Relaxed structures: La3SO3

In La3SO3, a fraction x of the S atoms was replaced by Se. Every composition used one cell of 14 atoms with 2 of these sites, and the atoms and the lattice relaxed.

La3SO3 (R-3), relaxed in HSE06 (VASP):
{"group": "R-3", "cell": {"a": 6.988, "c": 20.717}, "sites": [["La", "18f", 0.0001, 0.6664, 0.0734], ["O", "18f", 0.0005, 0.6687, 0.6235], ["S", "6c", 0, 0, 0.1667]]}

La6SeSO6 (R3), relaxed in PBEsol (VASP):
{"group": "R3", "cell": {"a": 6.963, "c": 20.82}, "sites": [["La", "9b", 0.001, 0.6636, 0.9276], ["La", "9b", 0.0016, 0.3368, 0.739], ["O", "9b", 0.0008, 0.6657, 0.0428], ["O", "9b", 0.0021, 0.3346, 0.6239], ["S", "3a", 0, 0, 0.1667], ["Se", "3a", 0, 0, 0.8334]]}

La6SeSO6 (R3), relaxed in r2SCAN (VASP):
{"group": "R3", "cell": {"a": 7.029, "c": 21.063}, "sites": [["La", "9b", 0.0001, 0.6631, 0.9278], ["La", "9b", 0.0009, 0.3368, 0.7388], ["O", "9b", 0.001, 0.6687, 0.3759], ["O", "9b", 0.0015, 0.3341, 0.6241], ["S", "3a", 0, 0, 0.1667], ["Se", "3a", 0, 0, 0.8333]]}

La3SeO3 (R-3), relaxed in HSE06 (VASP):
{"group": "R-3", "cell": {"a": 7.029, "c": 21.315}, "sites": [["La", "18f", 0, 0.6691, 0.4043], ["O", "18f", 0.0001, 0.3327, 0.3752], ["Se", "6c", 0, 0, 0.1667]]}
